Relaxed structures: Nb2Pd9Bi

One point defect at a time was put into Nb2Pd9Bi: Nb vacancy; Pd vacancy (site 1 of 4). The perfect cell has 24 atoms. Its lattice was held, and the atoms relaxed.

Nb2Pd9Bi (P4/mmm), relaxed in r2SCAN+rVV10:
{"group": "P4/mmm", "cell": {"a": 3.96, "c": 12.129}, "sites": [["Bi", "1a", 0, 0, 0], ["Nb", "2g", 0, 0, 0.3339], ["Pd", "1c", 0.5, 0.5, 0], ["Pd", "2e", 0, 0.5, 0.5], ["Pd", "2h", 0.5, 0.5, 0.3431], ["Pd", "4i", 0, 0.5, 0.1853]]}

A neutral Nb vacancy in Nb2Pd9Bi (P4/mmm), 24-atom cell, relaxed in r2SCAN:
{"group": "I4mm", "cell": {"a": 5.622, "c": 24.4}, "sites": [["Bi", "2a", 0, 0, 0.0037], ["Bi", "2a", 0, 0, 0.5132], ["Nb", "2a", 0, 0, 0.3321], ["Nb", "2a", 0, 0, 0.6675], ["Nb", "2a", 0, 0, 0.8246], ["Pd", "4b", 0, 0.5, 0.1707], ["Pd", "4b", 0, 0.5, 0.3292], ["Pd", "4b", 0, 0.5, 0.4948], ["Pd", "8c", 0.2463, 0.2463, 0.0936], ["Pd", "8c", 0.2487, 0.2487, 0.9071], ["Pd", "8c", 0.2499, 0.2499, 0.25]]}

A neutral Nb vacancy in Nb2Pd9Bi (P4/mmm), 24-atom cell, relaxed in PBEsol:
{"group": "I4mm", "cell": {"a": 5.584, "c": 24.149}, "sites": [["Bi", "2a", 0, 0, 0.0035], ["Bi", "2a", 0, 0, 0.5105], ["Nb", "2a", 0, 0, 0.3314], ["Nb", "2a", 0, 0, 0.6676], ["Nb", "2a", 0, 0, 0.8253], ["Pd", "4b", 0, 0.5, 0.1702], ["Pd", "4b", 0, 0.5, 0.3297], ["Pd", "4b", 0, 0.5, 0.4961], ["Pd", "8c", 0.2469, 0.2469, 0.0926], ["Pd", "8c", 0.2491, 0.2491, 0.9081], ["Pd", "8c", 0.2497, 0.2497, 0.2499]]}

A neutral Nb vacancy in Nb2Pd9Bi (P4/mmm), 24-atom cell, relaxed in r2SCAN+rVV10:
{"group": "I4mm", "cell": {"a": 5.6, "c": 24.259}, "sites": [["Bi", "2a", 0, 0, 0.0034], ["Bi", "2a", 0, 0, 0.512], ["Nb", "2a", 0, 0, 0.3318], ["Nb", "2a", 0, 0, 0.6673], ["Nb", "2a", 0, 0, 0.8249], ["Pd", "4b", 0, 0.5, 0.1704], ["Pd", "4b", 0, 0.5, 0.3294], ["Pd", "4b", 0, 0.5, 0.4956], ["Pd", "8c", 0.2463, 0.2463, 0.0931], ["Pd", "8c", 0.2489, 0.2489, 0.9077], ["Pd", "8c", 0.2495, 0.2495, 0.2498]]}

A neutral Pd vacancy (site 1 of 4) in Nb2Pd9Bi (P4/mmm), 24-atom cell, relaxed in r2SCAN:
{"group": "I4/mmm", "cell": {"a": 5.622, "c": 24.4}, "sites": [["Bi", "4c", 0, 0.5, 0], ["Nb", "8g", 0, 0.5, 0.1666], ["Pd", "2a", 0, 0, 0], ["Pd", "4e", 0, 0, 0.1719], ["Pd", "4e", 0, 0, 0.3288], ["Pd", "8f", 0.25, 0.25, 0.25], ["Pd", "16m", 0.2488, 0.2488, 0.0924]]}

A neutral Pd vacancy (site 1 of 4) in Nb2Pd9Bi (P4/mmm), 24-atom cell, relaxed in PBEsol:
{"group": "I4/mmm", "cell": {"a": 5.584, "c": 24.149}, "sites": [["Bi", "4c", 0, 0.5, 0], ["Nb", "8g", 0, 0.5, 0.1667], ["Pd", "2a", 0, 0, 0], ["Pd", "4e", 0, 0, 0.1715], ["Pd", "4e", 0, 0, 0.3293], ["Pd", "8f", 0.25, 0.25, 0.25], ["Pd", "16m", 0.2486, 0.2486, 0.0918]]}

A neutral Pd vacancy (site 1 of 4) in Nb2Pd9Bi (P4/mmm), 24-atom cell, relaxed in r2SCAN+rVV10:
{"group": "I4/mmm", "cell": {"a": 5.6, "c": 24.259}, "sites": [["Bi", "4c", 0, 0.5, 0], ["Nb", "8g", 0, 0.5, 0.1665], ["Pd", "2a", 0, 0, 0], ["Pd", "4e", 0, 0, 0.1716], ["Pd", "4e", 0, 0, 0.329], ["Pd", "8f", 0.25, 0.25, 0.25], ["Pd", "16m", 0.249, 0.249, 0.0918]]}
